Relaxed structures: Hg2SSe

Biaxial strain was applied to Hg2SSe in the (0001) plane. Positive strain is tensile. The atoms and the rest of the lattice relaxed, so that the only stress is the imposed one.

Hg2SSe (P3m1), -0.75% biaxial strain in the (0001) plane, relaxed in PBE (GPAW):
{"group": "P3m1", "cell": {"a": 4.303, "c": 7.144}, "sites": [["Hg", "1b", "1/3", "2/3", 0.0123], ["Hg", "1c", "2/3", "1/3", 0.4911], ["S", "1b", "1/3", "2/3", 0.3756], ["Se", "1c", "2/3", "1/3", 0.871]]}

Hg2SSe (P3m1), -1.5% biaxial strain in the (0001) plane, relaxed in PBE (GPAW):
{"group": "P3m1", "cell": {"a": 4.271, "c": 7.19}, "sites": [["Hg", "1b", "1/3", "2/3", 0.0141], ["Hg", "1c", "2/3", "1/3", 0.4927], ["S", "1b", "1/3", "2/3", 0.3739], ["Se", "1c", "2/3", "1/3", 0.8692]]}

Hg2SSe (P3m1), -2.25% biaxial strain in the (0001) plane, relaxed in PBE (GPAW):
{"group": "P3m1", "cell": {"a": 4.238, "c": 7.236}, "sites": [["Hg", "1b", "1/3", "2/3", 0.016], ["Hg", "1c", "2/3", "1/3", 0.4945], ["S", "1b", "1/3", "2/3", 0.3721], ["Se", "1c", "2/3", "1/3", 0.8673]]}

Hg2SSe (P3m1), -2.25% biaxial strain in the (0001) plane, other dimensions held, relaxed in PBE (GPAW):
{"group": "P3m1", "cell": {"a": 4.238, "c": 7.1}, "sites": [["Hg", "1b", "1/3", "2/3", 0.0141], ["Hg", "1c", "2/3", "1/3", 0.492], ["S", "1b", "1/3", "2/3", 0.3747], ["Se", "1c", "2/3", "1/3", 0.8691]]}
